Relaxed structures: Rh2O3

Films of Rh2O3 with (010) faces were cut to different thicknesses. Each has the bulk's composition, and bare surfaces. The in-plane lattice was held at the bulk's, and all atoms relaxed.

The (010) surface of Rh2O3 (Pbcn), 5.2 Å film, relaxed in r2SCAN:
20
Lattice="5.389 0 0 0 7.2655 0 0 0 17.6509" pbc="T T F"
O 4.042 3.633 6.606
O 4.728 1.084 6.82
O 3.355 6.182 6.82
Rh 0.043 2.812 7.548
Rh 2.651 4.454 7.548
Rh 2.887 0.757 7.556
Rh 5.196 6.509 7.556
O 2.122 2.546 8.213
O 0.572 4.719 8.213
O 1.347 0 8.572
O 4.042 0 9.079
O 4.817 2.546 9.437
O 3.267 4.719 9.437
Rh 0.193 0.757 10.095
Rh 2.738 2.812 10.103
Rh 5.346 4.454 10.103
Rh 2.502 6.509 10.095
O 2.034 1.084 10.831
O 0.661 6.182 10.831
O 1.347 3.633 11.045

The (010) surface of Rh2O3 (Pbcn), 5.2 Å film, relaxed in PBEsol:
20
Lattice="5.3497 0 0 0 7.2255 0 0 0 17.6509" pbc="T T F"
O 4.012 3.613 6.63
O 4.695 1.069 6.831
O 3.33 6.157 6.831
Rh 2.833 0.764 7.52
Rh 0.033 2.78 7.549
Rh 2.642 4.446 7.549
Rh 5.192 6.461 7.52
O 2.079 2.536 8.156
O 0.596 4.689 8.156
O 1.337 0 8.471
O 4.012 0 9.18
O 4.754 2.536 9.495
O 3.271 4.689 9.495
Rh 0.158 0.764 10.131
Rh 2.708 2.78 10.102
Rh 5.317 4.446 10.102
Rh 2.517 6.461 10.131
O 2.02 1.069 10.82
O 0.655 6.157 10.82
O 1.337 3.613 11.021

The (010) surface of Rh2O3 (Pbcn), 7.7 Å film, relaxed in r2SCAN:
30
Lattice="5.389 0 0 0 7.2655 0 0 0 20.2327" pbc="T T F"
O 4.042 3.633 6.595
O 4.725 1.086 6.816
O 3.359 6.179 6.816
Rh 0.06 2.819 7.506
Rh 2.635 4.447 7.506
Rh 2.869 0.738 7.557
Rh 5.215 6.527 7.557
O 2.075 2.534 8.208
O 0.619 4.731 8.208
O 1.347 0 8.596
O 4.042 0 9.095
O 4.814 2.539 9.384
O 3.27 4.726 9.384
Rh 0.153 0.779 10.15
Rh 2.848 2.854 10.083
Rh 5.236 4.412 10.083
Rh 2.541 6.487 10.15
O 2.119 1.094 10.848
O 0.575 6.172 10.848
O 1.347 3.633 11.137
O 4.042 3.633 11.637
O 4.77 1.098 12.025
O 3.314 6.167 12.025
Rh 2.754 0.814 12.727
Rh 0.174 2.894 12.675
Rh 2.52 4.371 12.675
Rh 5.329 6.452 12.727
O 2.03 2.546 13.416
O 0.664 4.719 13.416
O 1.347 0 13.638

The (010) surface of Rh2O3 (Pbcn), 7.7 Å film, relaxed in PBEsol:
30
Lattice="5.3497 0 0 0 7.2255 0 0 0 20.2327" pbc="T T F"
O 4.012 3.613 6.603
O 4.682 1.076 6.841
O 3.342 6.149 6.841
Rh 2.827 0.743 7.545
Rh 0.067 2.802 7.491
Rh 2.608 4.423 7.491
Rh 5.198 6.482 7.545
O 2.053 2.516 8.179
O 0.622 4.71 8.179
O 1.337 0 8.596
O 4.012 0 9.145
O 4.776 2.518 9.394
O 3.249 4.708 9.394
Rh 2.82 2.834 10.068
Rh 5.205 4.392 10.068
Rh 0.145 0.779 10.165
Rh 2.53 6.446 10.165
O 2.101 1.095 10.839
O 0.574 6.13 10.839
O 1.337 3.613 11.087
O 4.012 3.613 11.637
O 4.728 1.097 12.053
O 3.297 6.129 12.053
Rh 2.742 0.81 12.741
Rh 0.152 2.869 12.687
Rh 2.523 4.356 12.687
Rh 5.283 6.415 12.741
O 2.008 2.536 13.391
O 0.667 4.689 13.391
O 1.337 0 13.63

The (010) surface of Rh2O3 (Pbcn), 10.3 Å film, relaxed in r2SCAN:
40
Lattice="5.389 0 0 0 7.2655 0 0 0 22.8144" pbc="T T F"
O 4.042 3.633 6.589
O 4.728 1.086 6.805
O 3.356 6.179 6.805
Rh 0.06 2.819 7.507
Rh 2.635 4.447 7.507
Rh 2.878 0.747 7.55
Rh 5.205 6.519 7.55
O 2.085 2.54 8.219
O 0.609 4.726 8.219
O 1.347 0 8.582
O 4.042 0 9.073
O 4.816 2.538 9.381
O 3.268 4.728 9.381
Rh 0.172 0.775 10.114
Rh 2.837 2.859 10.086
Rh 5.246 4.407 10.086
Rh 2.523 6.491 10.114
O 2.079 1.101 10.849
O 0.616 6.165 10.849
O 1.347 3.633 11.133
O 4.042 3.633 11.681
O 4.773 1.101 11.966
O 3.31 6.165 11.966
Rh 2.866 0.775 12.701
Rh 0.143 2.859 12.729
Rh 2.552 4.407 12.729
Rh 5.217 6.491 12.701
O 2.121 2.538 13.433
O 0.573 4.728 13.433
O 1.347 0 13.742
O 4.042 0 14.232
O 4.78 2.54 14.595
O 3.304 4.726 14.595
Rh 0.184 0.747 15.264
Rh 2.754 2.819 15.307
Rh 5.329 4.447 15.307
Rh 2.511 6.519 15.264
O 2.033 1.086 16.01
O 0.661 6.179 16.01
O 1.347 3.633 16.225

The (010) surface of Rh2O3 (Pbcn), 10.3 Å film, relaxed in PBEsol:
40
Lattice="5.3497 0 0 0 7.2255 0 0 0 22.8144" pbc="T T F"
O 4.012 3.613 6.613
O 4.692 1.079 6.826
O 3.333 6.146 6.826
Rh 0.067 2.8 7.505
Rh 2.608 4.426 7.505
Rh 2.845 0.752 7.551
Rh 5.18 6.474 7.551
O 2.063 2.52 8.204
O 0.612 4.706 8.204
O 1.337 0 8.579
O 4.012 0 9.117
O 4.772 2.525 9.398
O 3.252 4.701 9.398
Rh 0.166 0.776 10.12
Rh 2.814 2.837 10.086
Rh 5.21 4.389 10.086
Rh 2.509 6.449 10.12
O 2.07 1.097 10.846
O 0.605 6.128 10.846
O 1.337 3.613 11.146
O 4.012 3.613 11.668
O 4.745 1.097 11.968
O 3.279 6.128 11.968
Rh 2.841 0.776 12.695
Rh 0.139 2.837 12.728
Rh 2.535 4.389 12.728
Rh 5.184 6.449 12.695
O 2.097 2.525 13.416
O 0.578 4.701 13.416
O 1.337 0 13.697
O 4.012 0 14.236
O 4.738 2.52 14.61
O 3.287 4.706 14.61
Rh 0.17 0.752 15.263
Rh 2.742 2.8 15.309
Rh 5.283 4.426 15.309
Rh 2.505 6.474 15.263
O 2.017 1.079 15.988
O 0.658 6.146 15.988
O 1.337 3.613 16.201
